Relaxed structures: Cr2SeTe

A uniaxial stress strained Cr2SeTe along [100]. Positive strain is tensile. The atoms and the rest of the lattice relaxed, so that the only stress is the imposed one.

Cr2SeTe (P4mm), +0.8% uniaxial strain along [100], spin-polarized, relaxed in rev-vdW-DF2 (VASP):
{"group": "Pmm2", "cell": {"a": 3.526, "b": 3.581, "c": 6.4}, "sites": [["Cr", "1b", 0, 0.5, 0.9919], ["Cr", "1c", 0.5, 0, 0.9895], ["Se", "1d", 0.5, 0.5, 0.7313], ["Te", "1a", 0, 0, 0.2873]]}

Cr2SeTe (P4mm), +2.4% uniaxial strain along [100], other dimensions held, spin-polarized, relaxed in rev-vdW-DF2 (VASP):
{"group": "Pmm2", "cell": {"a": 3.552, "b": 3.638, "c": 6.402}, "sites": [["Cr", "1b", 0, 0.5, 0.9927], ["Cr", "1c", 0.5, 0, 0.9885], ["Se", "1d", 0.5, 0.5, 0.7337], ["Te", "1a", 0, 0, 0.285]]}
